Trigonal Cu3In2Te2 from first principles

This crystal was modelled from Ni3In2Te2 (R-3m) by replacing Ni by Cu.

Structure relaxed by r2SCAN in our DFT code. Relaxed separately: PBEsol (our DFT code).

Computing times, on virtual CPUs of a shared AMD EPYC server
Method | k-points | One run
r2SCAN (our DFT code) | 9×9×9 | 79 s on 1 CPU
r2SCAN (GPAW) | 9×9×9 | not given
PBEsol (our DFT code) | 9×9×9 | 56 s on 1 CPU
HSE06 (our DFT code) | 7×7×7 | 37 s on 8 CPUs
One run is the wall time to compute the 7-atom cell from scratch, at fixed geometry with those k-points, plus any analysis of its bands, orbitals and charges, which differs between methods.

A machine-learned potential finds that this structure, once disturbed, distorts and gains at least 10 meV per atom. The density of states is a broadened average over interpolated bands, and can be 20% or more from the value at the Fermi level itself.

Trigonal, R-3m (No. 166, hexagonal axes), with a = 5.920 Å, c = 15.544 Å
Cu 9d (0, 1/2, 1/2)
In 3a (0, 0, 0), 3b (0, 0, 1/2)
Te 6c (0, 0, 0.2833)

Formation energy (eV/atom): r2SCAN gives −0.016, PBEsol gives 0.008
Volume per atom (Å³): r2SCAN gives 22.47, PBEsol gives 20.88
Bulk modulus (GPa): PBEsol gives 39
Density of states at E_F (states/eV per atom): r2SCAN gives 0.22, PBEsol gives 0.26
Shear modulus (GPa): PBEsol gives 22
Debye temperature from elasticity (K): PBEsol gives 201
Highest phonon at Γ (cm⁻¹): PBEsol gives 263

It has no band gap in r2SCAN. It has none in HSE06 either. The machine-learned potential SevenNet-0 has no result, as it relaxes the crystal to another structure.

At 0 K, PBEsol finds it unstable, with imaginary vibration at the zone centre (down to 32i cm⁻¹).